Relaxed structures: Pb2HfTiO6

Hydrostatic pressure was applied to Pb2HfTiO6. The atoms and the lattice relaxed at each pressure.

Pb2HfTiO6 (P4/mmm), unstable to distortion according to a learned potential, relaxed in PBEsol (Quantum ESPRESSO):
{"group": "P4/mmm", "cell": {"a": 4.041, "c": 7.991}, "sites": [["Hf", "1c", 0.5, 0.5, 0], ["O", "2e", 0, 0.5, 0.5], ["O", "2f", 0, 0.5, 0], ["O", "2h", 0.5, 0.5, 0.2613], ["Pb", "2g", 0, 0, 0.2628], ["Ti", "1d", 0.5, 0.5, 0.5]]}

Pb2HfTiO6 (P4/mmm), at 5 GPa, relaxed in PBEsol (Quantum ESPRESSO):
{"group": "P4/mmm", "cell": {"a": 4.005, "c": 7.924}, "sites": [["Hf", "1c", 0.5, 0.5, 0], ["O", "2e", 0, 0.5, 0.5], ["O", "2f", 0, 0.5, 0], ["O", "2h", 0.5, 0.5, 0.261], ["Pb", "2g", 0, 0, 0.2619], ["Ti", "1d", 0.5, 0.5, 0.5]]}

Pb2HfTiO6 (P4/mmm), at 10 GPa, relaxed in PBEsol (Quantum ESPRESSO):
{"group": "P4/mmm", "cell": {"a": 3.973, "c": 7.864}, "sites": [["Hf", "1c", 0.5, 0.5, 0], ["O", "2e", 0, 0.5, 0.5], ["O", "2f", 0, 0.5, 0], ["O", "2h", 0.5, 0.5, 0.2608], ["Pb", "2g", 0, 0, 0.2613], ["Ti", "1d", 0.5, 0.5, 0.5]]}

Pb2HfTiO6 (P4/mmm), at 15 GPa, relaxed in PBEsol (Quantum ESPRESSO):
{"group": "P4/mmm", "cell": {"a": 3.945, "c": 7.81}, "sites": [["Hf", "1c", 0.5, 0.5, 0], ["O", "2e", 0, 0.5, 0.5], ["O", "2f", 0, 0.5, 0], ["O", "2h", 0.5, 0.5, 0.2606], ["Pb", "2g", 0, 0, 0.2609], ["Ti", "1d", 0.5, 0.5, 0.5]]}

Pb2HfTiO6 (P4/mmm), at 20 GPa, relaxed in PBEsol (Quantum ESPRESSO):
{"group": "P4/mmm", "cell": {"a": 3.919, "c": 7.761}, "sites": [["Hf", "1c", 0.5, 0.5, 0], ["O", "2e", 0, 0.5, 0.5], ["O", "2f", 0, 0.5, 0], ["O", "2h", 0.5, 0.5, 0.2605], ["Pb", "2g", 0, 0, 0.2605], ["Ti", "1d", 0.5, 0.5, 0.5]]}
